Hexagonal Au2Cu2InAl from first principles

This crystal was built from Ni2Cu2InGa (P-6m2; itself made from Ni2In by substitution) by replacing Ni by Co, then replacing Ga by Al, then replacing Co by Au.

How was it computed?
The geometry is from PBE (VASP, 500 eV cutoff) under symmetry constraints. Values from the machine-learned potential PET-OMat-S follow a separate relaxation.

Computing times, on virtual CPUs of a shared server
Method | k-points | One run
PBE (VASP) | 11×11×8 | 2.7 min on 1 CPU
PET-OMat-S | n/a | under 1 s on 1 CPU
One run is the wall time to compute the 6-atom cell from scratch, at fixed geometry with those k-points, plus any analysis of its bands, orbitals and charges, which differs between methods.

A machine-learned potential finds that this structure, once disturbed, distorts and gains at least 60 meV per atom. The density of states is a broadened average over interpolated bands, and can be 20% or more from the value at the Fermi level itself.

Where are the atoms?
data_Au2Cu2InAl
_symmetry_space_group_name_H-M 'P-6m2'
_symmetry_Int_Tables_number 187
_cell_length_a 4.475
_cell_length_b 4.475
_cell_length_c 5.606
_cell_angle_alpha 90
_cell_angle_beta 90
_cell_angle_gamma 120
loop_
_atom_site_label
_atom_site_fract_x
_atom_site_fract_y
_atom_site_fract_z
Au1 0 0 0.2564
Cu1 0.6667 0.3333 0.5
Cu2 0.3333 0.6667 0
Al1 0.3333 0.6667 0.5
In1 0.6667 0.3333 0

What is known of its stability?
At 0 K, PET-OMat-S finds it unstable, with imaginary vibration at the zone centre (down to 66i cm⁻¹).

What does the calculation predict?
Property | PBE | PET-OMat-S
Formation energy (eV/atom) | −0.077 | −0.082
Volume per atom (Å³) | 16.21 | 16.05
Density of states at E_F (states/eV per atom) | 0.20 | n/a

It has no band gap in PBE.